Relaxed structures: TaRhS4

In a sheet of TaRhS4, every Ta atom was replaced by Nb or Sb. Each began in the structure of TaRhS4, and the atoms and the in-plane lattice relaxed within its symmetry.

A sheet of NbRhS4, relaxed in PBEsol:
12
Lattice="3.4252 0 0 0 11.234 0 0 0 16.2471" pbc="T T F"
S 1.713 7.647 6.5
S 1.713 2.213 6.552
S 0 10.534 6.82
S 0 4.901 6.922
Nb 1.713 0.508 8.141
Rh 0 2.852 8.096
Nb 0 8.286 8.106
Rh 1.713 5.942 8.151
S 1.713 3.894 9.325
S 1.713 9.495 9.427
S 0 1.147 9.747
S 0 6.581 9.695

A sheet of SbRhS4, relaxed in PBEsol:
12
Lattice="3.5837 0 0 0 12.3204 0 0 0 16.2328" pbc="T T F"
S 0 11.464 6.635
S 1.792 8.216 6.688
S 1.792 2.422 6.859
S 0 5.318 6.942
Rh 0 3.29 8.124
Rh 1.792 6.355 8.109
Sb 0 9.347 8.077
Sb 1.792 0.298 8.156
S 1.792 4.327 9.29
S 0 7.223 9.373
S 0 1.429 9.544
S 1.792 10.501 9.598
